Relaxed structures: TaCo3

Biaxial strain was applied to TaCo3 in the (111) plane. Positive strain is tensile. The atoms and the rest of the lattice relaxed, so that the only stress is the imposed one.

TaCo3 (Pm-3m), relaxed in mBEEF (VASP):
{"group": "Pm-3m", "cell": {"a": 3.574}, "sites": [["Co", "3c", 0, 0.5, 0.5], ["Ta", "1a", 0, 0, 0]]}

TaCo3 (Pm-3m), relaxed in HISS+SOC (our DFT code):
{"group": "Pm-3m", "cell": {"a": 3.57}, "sites": [["Co", "3c", 0, 0.5, 0.5], ["Ta", "1a", 0, 0, 0]]}

TaCo3 (Pm-3m), +0.8% biaxial strain in the (111) plane, relaxed in r2SCAN (our DFT code):
{"group": "R-3m", "cell": {"a": 5.132, "c": 6.209}, "sites": [["Co", "9e", 0, 0.5, 0], ["Ta", "3a", 0, 0, 0]]}

TaCo3 (Pm-3m), +0.8% biaxial strain in the (111) plane, relaxed in PBEsol (our DFT code):
{"group": "R-3m", "cell": {"a": 5.117, "c": 6.19}, "sites": [["Co", "9e", 0, 0.5, 0], ["Ta", "3a", 0, 0, 0]]}

TaCo3 (Pm-3m), +0.8% biaxial strain in the (111) plane, relaxed in mBEEF (VASP):
{"group": "R-3m", "cell": {"a": 5.095, "c": 6.163}, "sites": [["Co", "9e", 0, 0.5, 0], ["Ta", "3a", 0, 0, 0]]}

TaCo3 (Pm-3m), +0.8% biaxial strain in the (111) plane, relaxed in LAK (VASP):
{"group": "R-3m", "cell": {"a": 5.213, "c": 6.308}, "sites": [["Co", "9e", 0, 0.5, 0], ["Ta", "3a", 0, 0, 0]]}

TaCo3 (Pm-3m), +0.8% biaxial strain in the (111) plane, relaxed in HSE06 (our DFT code):
{"group": "R-3m", "cell": {"a": 5.113, "c": 6.186}, "sites": [["Co", "9e", 0, 0.5, 0], ["Ta", "3a", 0, 0, 0]]}

TaCo3 (Pm-3m), +1.6% biaxial strain in the (111) plane, relaxed in r2SCAN (our DFT code):
{"group": "R-3m", "cell": {"a": 5.173, "c": 6.183}, "sites": [["Co", "9e", 0, 0.5, 0], ["Ta", "3a", 0, 0, 0]]}

TaCo3 (Pm-3m), +1.6% biaxial strain in the (111) plane, relaxed in PBEsol (our DFT code):
{"group": "R-3m", "cell": {"a": 5.157, "c": 6.163}, "sites": [["Co", "9e", 0, 0.5, 0], ["Ta", "3a", 0, 0, 0]]}

TaCo3 (Pm-3m), +1.6% biaxial strain in the (111) plane, relaxed in mBEEF (VASP):
{"group": "R-3m", "cell": {"a": 5.135, "c": 6.136}, "sites": [["Co", "9e", 0, 0.5, 0], ["Ta", "3a", 0, 0, 0]]}

TaCo3 (Pm-3m), +1.6% biaxial strain in the (111) plane, relaxed in LAK (VASP):
{"group": "R-3m", "cell": {"a": 5.254, "c": 6.282}, "sites": [["Co", "9e", 0, 0.5, 0], ["Ta", "3a", 0, 0, 0]]}

TaCo3 (Pm-3m), +1.6% biaxial strain in the (111) plane, relaxed in HSE06 (our DFT code):
{"group": "R-3m", "cell": {"a": 5.153, "c": 6.161}, "sites": [["Co", "9e", 0, 0.5, 0], ["Ta", "3a", 0, 0, 0]]}

TaCo3 (Pm-3m), +2.4% biaxial strain in the (111) plane, relaxed in r2SCAN (our DFT code):
{"group": "R-3m", "cell": {"a": 5.214, "c": 6.156}, "sites": [["Co", "9e", 0, 0.5, 0], ["Ta", "3a", 0, 0, 0]]}

TaCo3 (Pm-3m), +2.4% biaxial strain in the (111) plane, relaxed in PBEsol (our DFT code):
{"group": "R-3m", "cell": {"a": 5.198, "c": 6.136}, "sites": [["Co", "9e", 0, 0.5, 0], ["Ta", "3a", 0, 0, 0]]}

TaCo3 (Pm-3m), +2.4% biaxial strain in the (111) plane, relaxed in LDA (VASP):
{"group": "R-3m", "cell": {"a": 5.155, "c": 6.079}, "sites": [["Co", "9e", 0, 0.5, 0], ["Ta", "3a", 0, 0, 0]]}

TaCo3 (Pm-3m), +2.4% biaxial strain in the (111) plane, relaxed in mBEEF (VASP):
{"group": "R-3m", "cell": {"a": 5.175, "c": 6.11}, "sites": [["Co", "9e", 0, 0.5, 0], ["Ta", "3a", 0, 0, 0]]}

TaCo3 (Pm-3m), +2.4% biaxial strain in the (111) plane, relaxed in LAK (VASP):
{"group": "R-3m", "cell": {"a": 5.295, "c": 6.257}, "sites": [["Co", "9e", 0, 0.5, 0], ["Ta", "3a", 0, 0, 0]]}

TaCo3 (Pm-3m), +2.4% biaxial strain in the (111) plane, relaxed in HSE06 (our DFT code):
{"group": "R-3m", "cell": {"a": 5.194, "c": 6.135}, "sites": [["Co", "9e", 0, 0.5, 0], ["Ta", "3a", 0, 0, 0]]}

TaCo3 (Pm-3m), +2.4% biaxial strain in the (111) plane, relaxed in HISS+SOC (our DFT code):
{"group": "R-3m", "cell": {"a": 5.17, "c": 6.111}, "sites": [["Co", "9e", 0, 0.5, 0], ["Ta", "3a", 0, 0, 0]]}

TaCo3 (Pm-3m), +2.4% biaxial strain in the (111) plane, other dimensions held, relaxed in r2SCAN (our DFT code):
{"group": "R-3m", "cell": {"a": 5.214, "c": 6.236}, "sites": [["Co", "9e", 0, 0.5, 0], ["Ta", "3a", 0, 0, 0]]}

TaCo3 (Pm-3m), +2.4% biaxial strain in the (111) plane, other dimensions held, relaxed in PBEsol (our DFT code):
{"group": "R-3m", "cell": {"a": 5.198, "c": 6.217}, "sites": [["Co", "9e", 0, 0.5, 0], ["Ta", "3a", 0, 0, 0]]}

TaCo3 (Pm-3m), +2.4% biaxial strain in the (111) plane, other dimensions held, relaxed in mBEEF (VASP):
{"group": "R-3m", "cell": {"a": 5.175, "c": 6.19}, "sites": [["Co", "9e", 0, 0.5, 0], ["Ta", "3a", 0, 0, 0]]}

TaCo3 (Pm-3m), +2.4% biaxial strain in the (111) plane, other dimensions held, relaxed in LAK (VASP):
{"group": "R-3m", "cell": {"a": 5.295, "c": 6.333}, "sites": [["Co", "9e", 0, 0.5, 0], ["Ta", "3a", 0, 0, 0]]}

TaCo3 (Pm-3m), +2.4% biaxial strain in the (111) plane, other dimensions held, relaxed in HSE06 (our DFT code):
{"group": "R-3m", "cell": {"a": 5.194, "c": 6.212}, "sites": [["Co", "9e", 0, 0.5, 0], ["Ta", "3a", 0, 0, 0]]}
